Orthorhombic Y3Co2Ge2 from first principles

The starting structure is that of Y3Rh2Si2 (Pbcm), with Rh replaced by Co, and Si replaced by Ge.

VASP relaxed the atoms and the lattice in PBE, with PBE PAW potentials (Co, Ge_d, Y_sv), a 520 eV cutoff, Gaussian smearing of 0.1 eV and 5×4×2 k-points along the computed cell's own vectors. The spins are collinear and spin–orbit coupling is left out, so no moment has an orbital part. An atom's moment is the part within a sphere round it, so the atoms' moments needn't add up to the cell's.

Computing times, on virtual CPUs of a shared server
Method | k-points | Work | Runs | Total CPU time
PBE (VASP) | 5×4×2 | 1 cell of 28 atoms, relaxed | 4 | 9.6 h
A total includes any relaxation, mostly from another method's geometry, and further runs for band edges, spin states, other properties or references, whose cells and meshes can differ.

The PBE formation energy is against the pure elements, each relaxed by the same method, and has no fitted corrections. In a test on known compounds, such values lay typically 0.05 eV per atom from measured enthalpies, and over 0.18 in one case of ten. It doesn't show whether the crystal is stable against other compounds.

Net spin moment of the 28-atom cell: PBE gives 0.00 μB
Formation energy: PBE gives −0.626 eV/atom
Volume: PBE gives 19.52 Å³ per atom

In PBE the state given has no atom with a moment of 0.1 μB or more, and no gap or one of under 0.1 eV. Its spins started with sizes of 2.5 μB on Co. The crystal was first relaxed from a start with parallel spins, and two other patterns of signs were then tried at that geometry. Both ended with much the same moments as the first. An order that wasn't tried may lie lower. The relaxation kept the symmetry of the atoms and their starting spins. Any distortions of under 0.02 Å were then averaged out.

The crystal is orthorhombic, Pbcm (No. 57), with a = 5.575 Å, b = 7.689 Å, c = 12.749 Å. These and the sites are of the conventional cell, and the computed one has 28 atoms.

Element | Site | Position | Spin moment in PBE (μB)
Co | 8e | 0.6303, 0.4674, 0.0876 | 0.00
Ge | 4d | 0.1446, 0.8951, 1/4 | 0.00
Ge | 4c | 0.3712, 1/4, 0 | 0.00
Y | 8e | 0.1432, 0.6033, 0.1004 | 0.00
Y | 4d | 0.3731, 0.2446, 1/4 | 0.00